Relaxed structures: InGa3Al4N2P6

In InGa3Al4N2P6, every P atom was replaced by As or Sb. Each began in the structure of InGa3Al4N2P6, and the atoms and the lattice relaxed within its symmetry.

InGa3Al4N2As6 (Cm), relaxed in PBEsol (VASP):
{"group": "Cm", "cell": {"a": 25.062, "b": 3.952, "c": 6.983, "beta": 99.68}, "sites": [["Al", "2a", 0.2411, 0.5, 0.1144], ["Al", "2a", 0.2463, 0, 0.6288], ["Al", "2a", 0.3715, 0.5, 0.5364], ["Al", "2a", 0.3827, 0, 0.0453], ["As", "2a", 0.2067, 0, 0.9277], ["As", "2a", 0.2136, 0.5, 0.439], ["As", "2a", 0.343, 0.5, 0.1822], ["As", "2a", 0.3445, 0, 0.6972], ["As", "2a", 0.4694, 0.5, 0.6067], ["As", "2a", 0.4841, 0, 0.0765], ["Ga", "2a", 0.0136, 0.5, 0.7564], ["Ga", "2a", 0.112, 0, 0.7542], ["Ga", "2a", 0.1177, 0.5, 0.477], ["In", "2a", 0.0154, 0, 0.3051], ["N", "2a", 0.0901, 0.5, 0.741], ["N", "2a", 0.0985, 0, 0.462]]}

InGa3Al4N2Sb6 (Cm), relaxed in PBEsol (VASP):
{"group": "Cm", "cell": {"a": 26.438, "b": 4.231, "c": 7.551, "beta": 99.8}, "sites": [["Al", "2a", 0.2389, 0.5, 0.1152], ["Al", "2a", 0.2427, 0, 0.6331], ["Al", "2a", 0.3704, 0.5, 0.5368], ["Al", "2a", 0.3873, 0, 0.05], ["Ga", "2a", 0.0192, 0.5, 0.7505], ["Ga", "2a", 0.1075, 0, 0.7333], ["Ga", "2a", 0.1126, 0.5, 0.4867], ["In", "2a", 0.0213, 0, 0.3124], ["N", "2a", 0.0905, 0.5, 0.7246], ["N", "2a", 0.0981, 0, 0.472], ["Sb", "2a", 0.2013, 0, 0.9298], ["Sb", "2a", 0.2098, 0.5, 0.4381], ["Sb", "2a", 0.3438, 0.5, 0.182], ["Sb", "2a", 0.3438, 0, 0.7038], ["Sb", "2a", 0.471, 0.5, 0.6037], ["Sb", "2a", 0.492, 0, 0.0779]]}

InGa3Al4N2As6 (Cm), held on the lattice of InGa3Al4N2P6, relaxed in r2SCAN (VASP):
{"group": "Cm", "cell": {"a": 25.507, "b": 3.734, "c": 6.515, "beta": 104.72}, "sites": [["Al", "2a", 0.2438, 0, 0.5763], ["Al", "2a", 0.247, 0.5, 0.0782], ["Al", "2a", 0.3764, 0, 0.0386], ["Al", "2a", 0.378, 0.5, 0.5491], ["As", "2a", 0.2106, 0, 0.878], ["As", "2a", 0.2107, 0.5, 0.3717], ["As", "2a", 0.34, 0, 0.672], ["As", "2a", 0.3433, 0.5, 0.1801], ["As", "2a", 0.4715, 0, 0.1173], ["As", "2a", 0.474, 0.5, 0.6602], ["Ga", "2a", 0.0171, 0.5, 0.8488], ["Ga", "2a", 0.1142, 0, 0.7823], ["Ga", "2a", 0.1149, 0.5, 0.2851], ["In", "2a", 0.014, 0, 0.3514], ["N", "2a", 0.0946, 0.5, 0.9256], ["N", "2a", 0.1, 0, 0.4353]]}

InGa3Al4N2As6 (Cm), held on the lattice of InGa3Al4N2P6, relaxed in PBEsol (VASP):
{"group": "Cm", "cell": {"a": 25.509, "b": 3.726, "c": 6.496, "beta": 104.69}, "sites": [["Al", "2a", 0.2428, 0, 0.5749], ["Al", "2a", 0.2477, 0.5, 0.0777], ["Al", "2a", 0.3765, 0, 0.0369], ["Al", "2a", 0.3782, 0.5, 0.5516], ["As", "2a", 0.2098, 0.5, 0.3685], ["As", "2a", 0.2101, 0, 0.8785], ["As", "2a", 0.339, 0, 0.67], ["As", "2a", 0.3439, 0.5, 0.1817], ["As", "2a", 0.4718, 0, 0.1158], ["As", "2a", 0.4742, 0.5, 0.6631], ["Ga", "2a", 0.0185, 0.5, 0.8493], ["Ga", "2a", 0.1138, 0, 0.7812], ["Ga", "2a", 0.1141, 0.5, 0.2854], ["In", "2a", 0.0142, 0, 0.3531], ["N", "2a", 0.0954, 0.5, 0.9257], ["N", "2a", 0.0999, 0, 0.4367]]}
